Relaxed structures: CsO

Biaxial strain was applied to CsO in the (001) plane. Positive strain is tensile. The atoms and the rest of the lattice relaxed, so that the only stress is the imposed one.

CsO (Immm), relaxed in r2SCAN (VASP):
{"group": "Immm", "cell": {"a": 4.331, "b": 6.459, "c": 7.558}, "sites": [["Cs", "4i", 0, 0, 0.2538], ["O", "4g", 0, 0.3831, 0]]}

CsO (Immm), relaxed in BLYP+D3 (SIESTA):
{"group": "Immm", "cell": {"a": 4.451, "b": 6.578, "c": 7.746}, "sites": [["Cs", "4i", 0, 0, 0.2548], ["O", "4g", 0, 0.3807, 0]]}

CsO (Immm), -1.2% biaxial strain in the (001) plane, relaxed in r2SCAN (VASP):
{"group": "Immm", "cell": {"a": 4.279, "b": 6.382, "c": 7.607}, "sites": [["Cs", "4i", 0, 0, 0.2533], ["O", "4g", 0, 0.3818, 0]]}

CsO (Immm), -1.2% biaxial strain in the (001) plane, relaxed in PBEsol (VASP):
{"group": "Immm", "cell": {"a": 4.238, "b": 6.282, "c": 7.497}, "sites": [["Cs", "4i", 0, 0, 0.2538], ["O", "4g", 0, 0.3812, 0]]}

CsO (Immm), -1.2% biaxial strain in the (001) plane, relaxed in BLYP+D3 (SIESTA):
{"group": "Immm", "cell": {"a": 4.399, "b": 6.497, "c": 7.803}, "sites": [["Cs", "4i", 0, 0, 0.2546], ["O", "4g", 0, 0.3794, 0]]}

CsO (Immm), +1.2% biaxial strain in the (001) plane, relaxed in r2SCAN (VASP):
{"group": "Immm", "cell": {"a": 4.383, "b": 6.538, "c": 7.514}, "sites": [["Cs", "4i", 0, 0, 0.2542], ["O", "4g", 0, 0.3844, 0]]}

CsO (Immm), +1.2% biaxial strain in the (001) plane, relaxed in PBEsol (VASP):
{"group": "Immm", "cell": {"a": 4.341, "b": 6.435, "c": 7.401}, "sites": [["Cs", "4i", 0, 0, 0.2547], ["O", "4g", 0, 0.3839, 0]]}

CsO (Immm), +1.2% biaxial strain in the (001) plane, relaxed in BLYP+D3 (SIESTA):
{"group": "Immm", "cell": {"a": 4.506, "b": 6.655, "c": 7.692}, "sites": [["Cs", "4i", 0, 0, 0.255], ["O", "4g", 0, 0.382, 0]]}

CsO (Immm), +2.4% biaxial strain in the (001) plane, relaxed in r2SCAN (VASP):
{"group": "Immm", "cell": {"a": 4.435, "b": 6.615, "c": 7.474}, "sites": [["Cs", "4i", 0, 0, 0.2548], ["O", "4g", 0, 0.3856, 0]]}

CsO (Immm), +2.4% biaxial strain in the (001) plane, relaxed in PBEsol (VASP):
{"group": "Immm", "cell": {"a": 4.392, "b": 6.511, "c": 7.359}, "sites": [["Cs", "4i", 0, 0, 0.2553], ["O", "4g", 0, 0.3852, 0]]}

CsO (Immm), +2.4% biaxial strain in the (001) plane, relaxed in BLYP+D3 (SIESTA):
{"group": "Immm", "cell": {"a": 4.559, "b": 6.734, "c": 7.64}, "sites": [["Cs", "4i", 0, 0, 0.2552], ["O", "4g", 0, 0.3832, 0]]}

CsO (Immm), +2.4% biaxial strain in the (001) plane, other dimensions held, relaxed in r2SCAN (VASP):
{"group": "Immm", "cell": {"a": 4.435, "b": 6.615, "c": 7.558}, "sites": [["Cs", "4i", 0, 0, 0.2561], ["O", "4g", 0, 0.3856, 0]]}

CsO (Immm), +2.4% biaxial strain in the (001) plane, other dimensions held, relaxed in PBEsol (VASP):
{"group": "Immm", "cell": {"a": 4.392, "b": 6.511, "c": 7.446}, "sites": [["Cs", "4i", 0, 0, 0.2566], ["O", "4g", 0, 0.3851, 0]]}

CsO (Immm), +2.4% biaxial strain in the (001) plane, other dimensions held, relaxed in BLYP+D3 (SIESTA):
{"group": "Immm", "cell": {"a": 4.559, "b": 6.734, "c": 7.746}, "sites": [["Cs", "4i", 0, 0, 0.2569], ["O", "4g", 0, 0.3831, 0]]}
